Trigonal Li3VS3Se from first principles

This crystal was modelled from Ag3VS3Se (R3m) by replacing Ag by Li.

Our DFT code relaxed the cell in HSE06, with our DFT code's soft PAW datasets, plane waves to 420 eV, Gaussian smearing of 0.02 eV. A copy was also relaxed with r2SCAN (our DFT code), r2SCAN+SOC (our DFT code) and the machine-learned potential MACE-MPA-0.

Computing times, on virtual CPUs of a shared AMD EPYC server
Method | k-points | One run
HSE06 (our DFT code) | 4×4×4 | 61 s on 2 CPUs
r2SCAN (our DFT code) | 4×4×4 | 28 s on 1 CPU
r2SCAN+SOC (our DFT code) | 4×4×4 | 55 s on 1 CPU
DSH (VASP) | 2×2×2 | not given
MACE-MPA-0 | n/a | under 1 s on 1 CPU
PBEsol+DMFT (w2dynamics) | 6×6×6 | not given
One run is the wall time to compute the 8-atom cell from scratch, at fixed geometry with those k-points, plus any analysis of its bands, orbitals and charges, which differs between methods. One run of DSH (VASP) leaves out the run for its permittivity. DMFT's k-points and times are for primitive cells, which can have fewer atoms, and one run covers its bands and all the iterations of its loop.

The formation energy's elemental references include the S8 molecule.

Property | Method and value
Band gap (eV) | HSE06 gives 2.89, r2SCAN gives 2.05, r2SCAN+SOC gives 2.01
Formation energy (eV/atom) | HSE06 gives −1.202, r2SCAN gives −1.241, r2SCAN+SOC gives −1.240, MACE-MPA-0 gives −1.091
Volume per atom (Å³) | HSE06 gives 27.03, r2SCAN gives 26.80, r2SCAN+SOC gives 26.79, MACE-MPA-0 gives 28.39
Bulk modulus (GPa) | MACE-MPA-0 gives 12
Harmonic-mean electron mass (m_e) | r2SCAN gives 2.224, r2SCAN+SOC gives 2.224
Shear modulus (GPa) | MACE-MPA-0 gives 8
Debye temperature from elasticity (K) | MACE-MPA-0 gives 222
Highest TO phonon at Γ (cm⁻¹) | HSE06 gives 531, r2SCAN gives 524, MACE-MPA-0 gives 491

In HSE06 the gap is indirect. The hybrid DSH in the program VASP disagrees on the band gap, giving 4.76 eV. Dynamical mean-field theory (PBEsol+DMFT in w2dynamics; U = 4.9 eV and J = 0.64 eV on V d; a static U of 3 eV on S p and 3 eV on Se p) describes the paramagnet at 600 K. Such results depend on U and J, and a gap is typically 0.6 eV off. The paramagnet is an insulator, whose states are 1% V d just below the gap and 68% just above. It has a gap of about 1.9 eV and no large unscreened d moment.

At 0 K, HSE06 finds no imaginary vibration at the zone centre.

Trigonal, R3m (No. 160, hexagonal axes), with a = 8.604 Å, c = 10.117 Å
S 9b (0.2695, 0.1347, 0.0982)
V 3a (0, 0, 0.1695)
Se 3a (0, 0, 0.3934)
Li 9b (0.1637, 0.3274, 0.0012)